Relaxed structures: LiF

The crystal structure of LiF was changed from rocksalt to zinc blende or wurtzite. The composition was held, and the atoms and the lattice relaxed within each structure's symmetry.

LiF (F-43m), relaxed in LDA (Quantum ESPRESSO):
{"group": "F-43m", "cell": {"a": 4.201}, "sites": [["F", "4d", 0.25, 0.25, 0.75], ["Li", "4a", 0, 0, 0]]}

LiF (P63mc), relaxed in LDA (Quantum ESPRESSO):
{"group": "P6_3mc", "cell": {"a": 3.029, "c": 4.644}, "sites": [["F", "2b", "1/3", "2/3", 0.3849], ["Li", "2b", "1/3", "2/3", 0.9911]]}
